Pt2Ni8Ga (C2/m)

The starting structure is a calculated one from the Alexandria database (agm005953609).

How was it computed?
Structure relaxed by r2SCAN in our DFT code. Also run on that structure: the hybrid HSE06 (our DFT code). Relaxed separately: PBEsol (our DFT code).

Computing times, on virtual CPUs of a shared AMD EPYC server
Method | k-points | One run
r2SCAN (our DFT code) | 9×9×6 | 76 s on 6 CPUs
r2SCAN (VASP) | 9×9×6 | not given
PBEsol (our DFT code) | 9×9×6 | 1.7 min on 2 CPUs
r2SCAN (our DFT code, second run) | 9×9×6 | 97 s on 12 CPUs
HSE06 (our DFT code) | 9×9×6 | 3.6 min on 16 CPUs
HISS (our DFT code) | 9×9×6 | 6.5 min on 16 CPUs
PBEsol+DMFT (w2dynamics) | 10×6×10 | not given
One run is the wall time to compute the 11-atom cell from scratch, at fixed geometry with those k-points, plus any analysis of its bands, orbitals and charges, which differs between methods. DMFT's k-points and times are for primitive cells, which can have fewer atoms, and one run covers its bands and all the iterations of its loop.

r2SCAN tends to overstate a metal's moments. HSE06 tends to make a metal's bands too wide and its moments too large, so a GGA is often nearer to measurement. The density of states is a broadened average over interpolated bands, and can be 20% or more from the value at the Fermi level itself. The spins were started parallel, and another order may lie lower.

Where are the atoms?
The crystal is monoclinic (C2/m). Its primitive cell in fractional coordinates:
a, b, c = 6.722, 6.722, 5.717 Å; α, β, γ = 105.43°, 105.43°, 31.25°
Ni 0.0863 0.0863 0.4493
Ni 0.9137 0.9137 0.5507
Ni 0.1769 0.1769 0.9109
Ni 0.8231 0.8231 0.0891
Ni 0.3671 0.3671 0.8243
Ni 0.6329 0.6329 0.1757
Ni 0.4581 0.4581 0.2744
Ni 0.5419 0.5419 0.7256
Ga 0 0 0
Pt 0.2773 0.2773 0.3542
Pt 0.7227 0.7227 0.6458

What does the calculation predict?
Property | r2SCAN | HSE06 | PBEsol
Formation energy (eV/atom) | −0.135 | n/a | −0.146
Spin moment per atom (μB) | 0.49 | 0.62 | 0.31
Volume per atom (Å³) | 11.71 | n/a | 11.51
Bulk modulus (GPa) | n/a | n/a | 229
Density of states within 0.4 eV of E_F (states/eV per atom) | 0.99 | 0.34 | 1.42
Shear modulus (GPa) | n/a | n/a | 87

It has no band gap in r2SCAN, and the states at the Fermi level are mainly Ni d. It has none in HSE06 or HISS either. Dynamical mean-field theory (PBEsol+DMFT in w2dynamics; U = 8.5 eV and J = 0.93 eV on Ni d) describes the paramagnet at 600 K. Such results depend on U and J. The paramagnet is a Fermi liquid. It has a mass enhancement of 1.9 and no large unscreened d moment.

What is known of its stability?
At 0 K, PBEsol finds no imaginary vibration at the zone centre.